Relaxed structures: Na5CuN2

A uniaxial stress strained Na5CuN2 along [001]. Positive strain is tensile. Indices refer to the conventional cell of the ordered crystal (I4/mmm). The atoms and the rest of the lattice relaxed, so that the only stress is the imposed one.

Na5CuN2 (I4/mmm), relaxed in LDA (VASP):
{"group": "I4/mmm", "cell": {"a": 6.575, "c": 8.038}, "sites": [["Cu", "2a", 0, 0, 0], ["N", "4e", 0, 0, 0.2255], ["Na", "2b", 0, 0, 0.5], ["Na", "8f", 0.25, 0.25, 0.25]]}

Na5CuN2 (I4/mmm), relaxed in mBEEF (VASP):
{"group": "I4/mmm", "cell": {"a": 6.633, "c": 8.182}, "sites": [["Cu", "2a", 0, 0, 0], ["N", "4e", 0, 0, 0.2283], ["Na", "2b", 0, 0, 0.5], ["Na", "8f", 0.25, 0.25, 0.25]]}

Na5CuN2 (I4/mmm), relaxed in WC (SIESTA):
{"group": "I4/mmm", "cell": {"a": 6.716, "c": 8.166}, "sites": [["Cu", "2a", 0, 0, 0], ["N", "4e", 0, 0, 0.2256], ["Na", "2b", 0, 0, 0.5], ["Na", "8f", 0.25, 0.25, 0.25]]}

Na5CuN2 (I4/mmm), -0.5% uniaxial strain along [001], relaxed in r2SCAN (VASP):
{"group": "I4/mmm", "cell": {"a": 6.714, "c": 8.124}, "sites": [["Cu", "2a", 0, 0, 0], ["N", "4e", 0, 0, 0.2264], ["Na", "2b", 0, 0, 0.5], ["Na", "8f", 0.25, 0.25, 0.25]]}

Na5CuN2 (I4/mmm), -0.5% uniaxial strain along [001], relaxed in PBEsol (Quantum ESPRESSO):
{"group": "I4/mmm", "cell": {"a": 6.719, "c": 8.099}, "sites": [["Cu", "2b", 0, 0, 0.5], ["N", "4e", 0, 0, 0.2751], ["Na", "2a", 0, 0, 0], ["Na", "8f", 0.25, 0.25, 0.25]]}

Na5CuN2 (I4/mmm), -0.5% uniaxial strain along [001], relaxed in LDA (VASP):
{"group": "I4/mmm", "cell": {"a": 6.58, "c": 7.998}, "sites": [["Cu", "2b", 0, 0, 0.5], ["N", "4e", 0, 0, 0.2739], ["Na", "2a", 0, 0, 0], ["Na", "8f", 0.25, 0.25, 0.25]]}

Na5CuN2 (I4/mmm), -0.5% uniaxial strain along [001], relaxed in mBEEF (VASP):
{"group": "I4/mmm", "cell": {"a": 6.637, "c": 8.142}, "sites": [["Cu", "2b", 0, 0, 0.5], ["N", "4e", 0, 0, 0.2713], ["Na", "2a", 0, 0, 0], ["Na", "8f", 0.25, 0.25, 0.25]]}

Na5CuN2 (I4/mmm), -0.5% uniaxial strain along [001], relaxed in WC (SIESTA):
{"group": "I4/mmm", "cell": {"a": 6.721, "c": 8.125}, "sites": [["Cu", "2b", 0, 0, 0.5], ["N", "4e", 0, 0, 0.2739], ["Na", "2a", 0, 0, 0], ["Na", "8f", 0.25, 0.25, 0.25]]}

Na5CuN2 (I4/mmm), +0.5% uniaxial strain along [001], relaxed in r2SCAN (VASP):
{"group": "I4/mmm", "cell": {"a": 6.705, "c": 8.206}, "sites": [["Cu", "2a", 0, 0, 0], ["N", "4e", 0, 0, 0.2254], ["Na", "2b", 0, 0, 0.5], ["Na", "8f", 0.25, 0.25, 0.25]]}

Na5CuN2 (I4/mmm), +0.5% uniaxial strain along [001], relaxed in PBEsol (Quantum ESPRESSO):
{"group": "I4/mmm", "cell": {"a": 6.708, "c": 8.181}, "sites": [["Cu", "2a", 0, 0, 0], ["N", "4e", 0, 0, 0.2238], ["Na", "2b", 0, 0, 0.5], ["Na", "8f", 0.25, 0.25, 0.25]]}

Na5CuN2 (I4/mmm), +0.5% uniaxial strain along [001], relaxed in LDA (VASP):
{"group": "I4/mmm", "cell": {"a": 6.57, "c": 8.079}, "sites": [["Cu", "2a", 0, 0, 0], ["N", "4e", 0, 0, 0.225], ["Na", "2b", 0, 0, 0.5], ["Na", "8f", 0.25, 0.25, 0.25]]}

Na5CuN2 (I4/mmm), +0.5% uniaxial strain along [001], relaxed in mBEEF (VASP):
{"group": "I4/mmm", "cell": {"a": 6.629, "c": 8.223}, "sites": [["Cu", "2a", 0, 0, 0], ["N", "4e", 0, 0, 0.2278], ["Na", "2b", 0, 0, 0.5], ["Na", "8f", 0.25, 0.25, 0.25]]}

Na5CuN2 (I4/mmm), +0.5% uniaxial strain along [001], relaxed in WC (SIESTA):
{"group": "I4/mmm", "cell": {"a": 6.711, "c": 8.207}, "sites": [["Cu", "2b", 0, 0, 0.5], ["N", "4e", 0, 0, 0.275], ["Na", "2a", 0, 0, 0], ["Na", "8f", 0.25, 0.25, 0.25]]}

Na5CuN2 (I4/mmm), +1% uniaxial strain along [001], relaxed in r2SCAN (VASP):
{"group": "I4/mmm", "cell": {"a": 6.701, "c": 8.247}, "sites": [["Cu", "2a", 0, 0, 0], ["N", "4e", 0, 0, 0.2249], ["Na", "2b", 0, 0, 0.5], ["Na", "8f", 0.25, 0.25, 0.25]]}

Na5CuN2 (I4/mmm), +1% uniaxial strain along [001], relaxed in PBEsol (Quantum ESPRESSO):
{"group": "I4/mmm", "cell": {"a": 6.703, "c": 8.221}, "sites": [["Cu", "2a", 0, 0, 0], ["N", "4e", 0, 0, 0.2233], ["Na", "2b", 0, 0, 0.5], ["Na", "8f", 0.25, 0.25, 0.25]]}

Na5CuN2 (I4/mmm), +1% uniaxial strain along [001], relaxed in LDA (VASP):
{"group": "I4/mmm", "cell": {"a": 6.566, "c": 8.119}, "sites": [["Cu", "2b", 0, 0, 0.5], ["N", "4e", 0, 0, 0.2756], ["Na", "2a", 0, 0, 0], ["Na", "8f", 0.25, 0.25, 0.25]]}

Na5CuN2 (I4/mmm), +1% uniaxial strain along [001], relaxed in mBEEF (VASP):
{"group": "I4/mmm", "cell": {"a": 6.625, "c": 8.264}, "sites": [["Cu", "2a", 0, 0, 0], ["N", "4e", 0, 0, 0.2273], ["Na", "2b", 0, 0, 0.5], ["Na", "8f", 0.25, 0.25, 0.25]]}

Na5CuN2 (I4/mmm), +1% uniaxial strain along [001], relaxed in WC (SIESTA):
{"group": "I4/mmm", "cell": {"a": 6.706, "c": 8.248}, "sites": [["Cu", "2a", 0, 0, 0], ["N", "4e", 0, 0, 0.2245], ["Na", "2b", 0, 0, 0.5], ["Na", "8f", 0.25, 0.25, 0.25]]}

Na5CuN2 (I4/mmm), +1% uniaxial strain along [001], other dimensions held, relaxed in r2SCAN (VASP):
{"group": "I4/mmm", "cell": {"a": 6.71, "c": 8.247}, "sites": [["Cu", "2a", 0, 0, 0], ["N", "4e", 0, 0, 0.2249], ["Na", "2b", 0, 0, 0.5], ["Na", "8f", 0.25, 0.25, 0.25]]}

Na5CuN2 (I4/mmm), +1% uniaxial strain along [001], other dimensions held, relaxed in PBEsol (Quantum ESPRESSO):
{"group": "I4/mmm", "cell": {"a": 6.713, "c": 8.221}, "sites": [["Cu", "2a", 0, 0, 0], ["N", "4e", 0, 0, 0.2233], ["Na", "2b", 0, 0, 0.5], ["Na", "8f", 0.25, 0.25, 0.25]]}

Na5CuN2 (I4/mmm), +1% uniaxial strain along [001], other dimensions held, relaxed in LDA (VASP):
{"group": "I4/mmm", "cell": {"a": 6.575, "c": 8.119}, "sites": [["Cu", "2a", 0, 0, 0], ["N", "4e", 0, 0, 0.2244], ["Na", "2b", 0, 0, 0.5], ["Na", "8f", 0.25, 0.25, 0.25]]}

Na5CuN2 (I4/mmm), +1% uniaxial strain along [001], other dimensions held, relaxed in mBEEF (VASP):
{"group": "I4/mmm", "cell": {"a": 6.633, "c": 8.264}, "sites": [["Cu", "2a", 0, 0, 0], ["N", "4e", 0, 0, 0.2273], ["Na", "2b", 0, 0, 0.5], ["Na", "8f", 0.25, 0.25, 0.25]]}

Na5CuN2 (I4/mmm), +1% uniaxial strain along [001], other dimensions held, relaxed in WC (SIESTA):
{"group": "I4/mmm", "cell": {"a": 6.716, "c": 8.248}, "sites": [["Cu", "2a", 0, 0, 0], ["N", "4e", 0, 0, 0.2245], ["Na", "2b", 0, 0, 0.5], ["Na", "8f", 0.25, 0.25, 0.25]]}
